In2Au2O3Se3 (C2)

In2Au2O3Se3 was built from In2Au2O3S3 (C2; itself made from Au2O3 by substitution) by replacing S by Se.

Method
We optimised the atoms and lattice with plane-wave PBEsol in VASP, keeping the symmetry. We then ran the hybrid HSE06@PBE (GPAW) on the result.

Computing times, on virtual CPUs of a shared server
Method | k-points | One run
PBEsol (VASP) | 9×9×5 | not given
HSE06@PBE (GPAW) | 5×5×3 | 28 min on 8 CPUs
One run is the wall time to compute the 10-atom cell from scratch, at fixed geometry with those k-points, plus any analysis of its bands, orbitals and charges, which differs between methods.

The HSE06@PBE k-mesh misses a band edge, which was reached by a step of 0.08 eV along the PBEsol bands.

Structure
The crystal is monoclinic (C2). Its primitive cell in extended XYZ format, in Å:
10
Lattice="2.0131 4.3266 -5.1738 -2.0131 4.3266 -5.1738 0 -0.0217 10.6244" pbc="T T T"
O 0.058 4.327 -5.174
O -0.247 1.671 1.916
O -0.247 6.961 -1.639
Se 1.827 4.316 0.138
Se 0.62 3.276 -1.683
Se 0.62 5.355 1.96
In -0.278 5.379 -3.164
In -0.278 3.253 3.441
Au 1.249 2.71 6.171
Au 1.249 5.922 -5.895

In has 4 O at 2.08 to 2.29 and 1 Se at 2.72 Å; Au has 1 O at 2.12 and 2 Se at 2.38 to 2.89 Å.

Properties
Property | PBEsol | HSE06@PBE
Band gap (eV) | 0.20 | 0.52
Formation energy (eV/atom) | −0.515 | n/a
Volume per atom (Å³) | 18.46 | n/a

Local-orbital PBE in the program CP2K disagrees on the volume per atom, giving 19.88 Å³. The machine-learned potential MACE-MPA-0 has no result, as it relaxes the parent to another structure.